Pb6Mg2TeSSe6 (I4mm)

Pb6Mg2TeSSe6 was modelled from Pb3CdSSe3 (P4mm; itself made from Pb4SSe3 by substitution) by replacing 50% of the S by Te in an ordered pattern, then replacing Cd by Mg.

Method
r2SCAN: meta-GGA DFT (VASP), gave the structure
HSE06: hybrid DFT (VASP), at the r2SCAN geometry
PBEsol: plane-wave DFT (GPAW), relaxed for itself

Computing times, on virtual CPUs of a shared Intel Xeon server
Method | k-points | One run
r2SCAN (VASP) | 5×5×5 | not given
PBEsol (GPAW) | 5×5×5 | 11 min on 8 CPUs
HSE06 (VASP) | 3×3×3 | not given
One run is the wall time to compute the 16-atom cell from scratch, at fixed geometry with those k-points, plus any analysis of its bands, orbitals and charges, which differs between methods.

A machine-learned potential finds that this structure, once disturbed, distorts and gains at least 27 meV per atom. Spin-orbit coupling is left out of the properties listed below, though the crystal holds Pb and Te. The formation energy's elemental references include the S8 molecule.

Structure
data_Pb6Mg2TeSSe6
_symmetry_space_group_name_H-M 'I4mm'
_symmetry_Int_Tables_number 107
_cell_length_a 6.109
_cell_length_b 6.109
_cell_length_c 24.027
_cell_angle_alpha 90
_cell_angle_beta 90
_cell_angle_gamma 90
loop_
_atom_site_label
_atom_site_fract_x
_atom_site_fract_y
_atom_site_fract_z
Te1 0 0 0.2593
S1 0 0 0.7621
Se1 0 0.5 0.1252
Se2 0 0 0.9851
Se3 0 0 0.4922
Se4 0 0.5 0.375
Mg1 0 0 0.3816
Mg2 0 0 0.8699
Pb1 0 0 0.1184
Pb2 0 0 0.6321
Pb3 0 0.5 0.4954
Pb4 0 0.5 0.2542

Properties
Property | r2SCAN | HSE06 | PBEsol
Band gap (eV) | 0.51 | 0.61 | 0.05
Formation energy (eV/atom) | −0.770 | n/a | −0.624
Volume per atom (Å³) | 28.02 | n/a | 26.99
Harmonic-mean electron mass (m_e) | 0.162 | n/a | n/a

In r2SCAN the gap is direct; the valence edge is mainly Pb s, Se p and Te p; the conduction edge is mainly Pb p and Se s.

Stability
At 0 K, the machine-learned potential SevenNet-0 finds it unstable, with imaginary vibration at the zone centre (down to 89i cm⁻¹).